Relaxed structures: Ta3W2Mo3

One point defect at a time was put into Ta3W2Mo3: W-on-Mo antisite; Ta vacancy; B interstitial. The perfect cell has 32 atoms. Its lattice was held, and the atoms relaxed.

Ta3W2Mo3 (R-3m), relaxed in r2SCAN:
{"group": "R-3m", "cell": {"a": 9.07, "c": 5.537}, "sites": [["Mo", "9d", 0, 0.5, 0.5], ["Ta", "9e", 0, 0.5, 0], ["W", "3a", 0, 0, 0], ["W", "3b", 0, 0, 0.5]]}

Ta3W2Mo3 (R-3m), relaxed in PBEsol:
{"group": "R-3m", "cell": {"a": 9.017, "c": 5.508}, "sites": [["Mo", "9d", 0, 0.5, 0.5], ["Ta", "9e", 0, 0.5, 0], ["W", "3a", 0, 0, 0], ["W", "3b", 0, 0, 0.5]]}

A neutral W-on-Mo antisite in Ta3W2Mo3 (R-3m), 32-atom cell, relaxed in r2SCAN:
{"group": "C2/m", "cell": {"a": 15.667, "b": 9.07, "c": 9.051, "beta": 125.12}, "sites": [["Mo", "2d", 0, 0.5, 0.5], ["Mo", "4e", 0.25, 0.25, 0], ["Mo", "4f", 0.25, 0.25, 0.5], ["Mo", "4i", 0.25, 0, 0.7499], ["Mo", "8j", 0, 0.2498, 0.7503], ["Ta", "4i", 0.125, 0.5, 0.3752], ["Ta", "4i", 0.1254, 0, 0.8748], ["Ta", "8j", 0.1249, 0.2501, 0.6248], ["Ta", "8j", 0.1253, 0.2506, 0.1252], ["W", "2a", 0, 0, 0], ["W", "2b", 0, 0.5, 0], ["W", "2c", 0, 0, 0.5], ["W", "4i", 0.1249, 0.5, 0.8747], ["W", "4i", 0.1249, 0, 0.3748], ["W", "4i", 0.2497, 0, 0.2496]]}

A neutral W-on-Mo antisite in Ta3W2Mo3 (R-3m), 32-atom cell, relaxed in PBEsol:
{"group": "C2/m", "cell": {"a": 15.582, "b": 9.017, "c": 9.001, "beta": 125.15}, "sites": [["Mo", "2d", 0, 0.5, 0.5], ["Mo", "4e", 0.25, 0.25, 0], ["Mo", "4f", 0.25, 0.25, 0.5], ["Mo", "4i", 0.25, 0, 0.7499], ["Mo", "8j", 0, 0.2498, 0.7503], ["Ta", "4i", 0.125, 0.5, 0.3752], ["Ta", "4i", 0.1254, 0, 0.8748], ["Ta", "8j", 0.1249, 0.2501, 0.6248], ["Ta", "8j", 0.1253, 0.2506, 0.1252], ["W", "2a", 0, 0, 0], ["W", "2b", 0, 0.5, 0], ["W", "2c", 0, 0, 0.5], ["W", "4i", 0.1249, 0.5, 0.8747], ["W", "4i", 0.125, 0, 0.3749], ["W", "4i", 0.2498, 0, 0.2497]]}

A neutral Ta vacancy in Ta3W2Mo3 (R-3m), 32-atom cell, relaxed in r2SCAN:
{"group": "C2/m", "cell": {"a": 15.667, "b": 9.07, "c": 9.051, "beta": 125.12}, "sites": [["Mo", "4i", 0.123, 0, 0.878], ["Mo", "4i", 0.1256, 0.5, 0.3737], ["Mo", "8j", 0.1233, 0.2447, 0.1237], ["Mo", "8j", 0.1254, 0.2482, 0.6252], ["Ta", "2d", 0, 0.5, 0.5], ["Ta", "4e", 0.25, 0.25, 0], ["Ta", "4f", 0.25, 0.25, 0.5], ["Ta", "4i", 0.2499, 0, 0.7499], ["Ta", "8j", 0.0001, 0.2505, 0.7499], ["W", "2b", 0, 0.5, 0], ["W", "2c", 0, 0, 0.5], ["W", "4i", 0.1228, 0, 0.3672], ["W", "4i", 0.1253, 0.5, 0.8771], ["W", "4i", 0.25, 0, 0.2498]]}

A neutral Ta vacancy in Ta3W2Mo3 (R-3m), 32-atom cell, relaxed in PBEsol:
{"group": "C2/m", "cell": {"a": 15.582, "b": 9.017, "c": 9.001, "beta": 125.15}, "sites": [["Mo", "4i", 0.1233, 0, 0.8776], ["Mo", "4i", 0.1254, 0.5, 0.374], ["Mo", "8j", 0.1236, 0.2456, 0.1239], ["Mo", "8j", 0.1253, 0.2485, 0.6251], ["Ta", "2d", 0, 0.5, 0.5], ["Ta", "4e", 0.25, 0.25, 0], ["Ta", "4f", 0.25, 0.25, 0.5], ["Ta", "4i", 0.2499, 0, 0.7498], ["Ta", "8j", 0.0001, 0.2501, 0.7503], ["W", "2b", 0, 0.5, 0], ["W", "2c", 0, 0, 0.5], ["W", "4i", 0.1231, 0, 0.3682], ["W", "4i", 0.1252, 0.5, 0.8767], ["W", "4i", 0.2497, 0, 0.2495]]}

A neutral B interstitial in Ta3W2Mo3 (R-3m), 32-atom cell, relaxed in r2SCAN:
33
Lattice="0 -5.2367 7.3828 4.5351 2.6183 7.3828 -4.5351 2.6183 7.3828" pbc="T T T"
W -0.018 0.01 2.811
W -0.031 0.018 5.514
Mo -0.066 -2.634 6.426
Mo -2.238 1.292 6.426
Mo 2.248 1.375 6.426
Ta 2.227 -1.286 7.351
W -4.26 2.46 7.592
W -0.021 0.012 8.256
Ta -0.038 -2.616 9.188
Ta -2.249 1.298 9.248
Ta 2.247 1.341 9.188
Mo 2.218 -1.28 10.047
Mo -2.316 -1.313 10.123
Mo -0.021 2.663 10.123
W -0.092 0.053 11.003
Ta 2.232 -3.894 11.056
Ta 4.488 0.014 11.056
Mo -0.094 -2.615 11.937
Mo 2.218 1.39 11.937
Mo -2.315 1.337 11.991
Ta 1.958 -1.13 12.648
Ta -2.316 -1.296 12.902
Ta -0.036 2.654 12.902
B 3.392 -1.958 13.848
W -0.097 0.056 13.823
Ta -0.022 -2.588 14.727
Ta 2.23 1.313 14.727
Mo 2.249 -1.298 15.615
Mo -2.243 -1.275 15.691
Mo -0.017 2.58 15.691
W -0.035 0.02 16.587
Ta 2.228 -1.286 18.429
W -0.068 0.039 19.387

A neutral B interstitial in Ta3W2Mo3 (R-3m), 32-atom cell, relaxed in PBEsol:
33
Lattice="0 -5.2057 7.3434 4.5083 2.6028 7.3434 -4.5083 2.6028 7.3434" pbc="T T T"
W -0.018 0.01 2.798
W -0.03 0.018 5.485
Mo -0.064 -2.617 6.392
Mo -2.222 1.283 6.391
Mo 2.234 1.364 6.392
Ta 2.213 -1.277 7.311
W -4.232 2.443 7.552
W -0.021 0.012 8.212
Ta -0.037 -2.602 9.139
Ta 2.234 1.333 9.139
Ta -2.235 1.29 9.199
Mo 2.204 -1.273 9.992
Mo -2.303 -1.306 10.069
Mo -0.02 2.648 10.069
W -0.091 0.053 10.944
Ta 2.218 -3.87 10.997
Ta 4.461 0.014 10.997
Mo -0.096 -2.601 11.872
Mo -2.302 1.329 11.928
Mo 2.204 1.384 11.872
Ta 1.944 -1.122 12.579
Ta -2.302 -1.289 12.834
Ta -0.035 2.638 12.834
W -0.098 0.057 13.749
B 3.369 -1.945 13.775
Ta -0.022 -2.572 14.648
Ta 2.217 1.305 14.648
Mo 2.234 -1.29 15.535
Mo -2.228 -1.266 15.608
Mo -0.017 2.562 15.608
W -0.034 0.02 16.499
Ta 2.213 -1.278 18.33
W -0.066 0.038 19.283
